Relaxed structures: Ti5Ru

In Ti5Ru, every Ru atom was replaced by Co, Cu or Ir. Each began in the structure of Ti5Ru, and the atoms and the lattice relaxed within its symmetry.

Ti5Ru (Cmmm), relaxed in SOGGA (VASP):
{"group": "Cmmm", "cell": {"a": 4.473, "b": 13.732, "c": 3.059}, "sites": [["Ru", "2c", 0, 0.5, 0.5], ["Ti", "2a", 0, 0, 0], ["Ti", "4i", 0, 0.3524, 0], ["Ti", "4j", 0, 0.1772, 0.5]]}

Ti5Co (Cmmm), relaxed in SOGGA (VASP):
{"group": "Cmmm", "cell": {"a": 4.399, "b": 13.503, "c": 3.043}, "sites": [["Co", "2c", 0, 0.5, 0.5], ["Ti", "2a", 0, 0, 0], ["Ti", "4i", 0, 0.3559, 0], ["Ti", "4j", 0, 0.1779, 0.5]]}

Ti5Co (Cmmm), relaxed in HSE06 (our DFT code):
{"group": "Cmmm", "cell": {"a": 4.455, "b": 13.709, "c": 3.057}, "sites": [["Co", "2c", 0, 0.5, 0.5], ["Ti", "2a", 0, 0, 0], ["Ti", "4i", 0, 0.3594, 0], ["Ti", "4j", 0, 0.1813, 0.5]]}

Ti5Cu (Cmmm), unstable to distortion according to a learned potential, relaxed in PBEsol (our DFT code):
{"group": "Cmmm", "cell": {"a": 4.506, "b": 14.169, "c": 2.965}, "sites": [["Cu", "2c", 0, 0.5, 0.5], ["Ti", "2a", 0, 0, 0], ["Ti", "4i", 0, 0.3516, 0], ["Ti", "4j", 0, 0.1812, 0.5]]}

Ti5Cu (Cmmm), unstable to distortion according to a learned potential, relaxed in SOGGA (VASP):
{"group": "Cmmm", "cell": {"a": 4.498, "b": 14.137, "c": 2.961}, "sites": [["Cu", "2c", 0, 0.5, 0.5], ["Ti", "2a", 0, 0, 0], ["Ti", "4i", 0, 0.3516, 0], ["Ti", "4j", 0, 0.1812, 0.5]]}

Ti5Cu (Cmmm), unstable to distortion according to a learned potential, relaxed in HSE06 (our DFT code):
{"group": "Cmmm", "cell": {"a": 4.533, "b": 14.462, "c": 2.999}, "sites": [["Cu", "2c", 0, 0.5, 0.5], ["Ti", "2a", 0, 0, 0], ["Ti", "4i", 0, 0.3573, 0], ["Ti", "4j", 0, 0.1876, 0.5]]}

Ti5Ir (Cmmm), relaxed in SOGGA (VASP):
{"group": "Cmmm", "cell": {"a": 4.444, "b": 13.784, "c": 3.055}, "sites": [["Ir", "2c", 0, 0.5, 0.5], ["Ti", "2a", 0, 0, 0], ["Ti", "4i", 0, 0.3454, 0], ["Ti", "4j", 0, 0.175, 0.5]]}

Ti5Ir (Cmmm), relaxed in HSE06 (our DFT code):
{"group": "Cmmm", "cell": {"a": 4.502, "b": 13.978, "c": 3.072}, "sites": [["Ir", "2c", 0, 0.5, 0.5], ["Ti", "2a", 0, 0, 0], ["Ti", "4i", 0, 0.3482, 0], ["Ti", "4j", 0, 0.1786, 0.5]]}

Ti5Ir (Cmmm), relaxed in HISS (our DFT code):
{"group": "Cmmm", "cell": {"a": 4.497, "b": 13.931, "c": 3.068}, "sites": [["Ir", "2c", 0, 0.5, 0.5], ["Ti", "2a", 0, 0, 0], ["Ti", "4i", 0, 0.3486, 0], ["Ti", "4j", 0, 0.1795, 0.5]]}
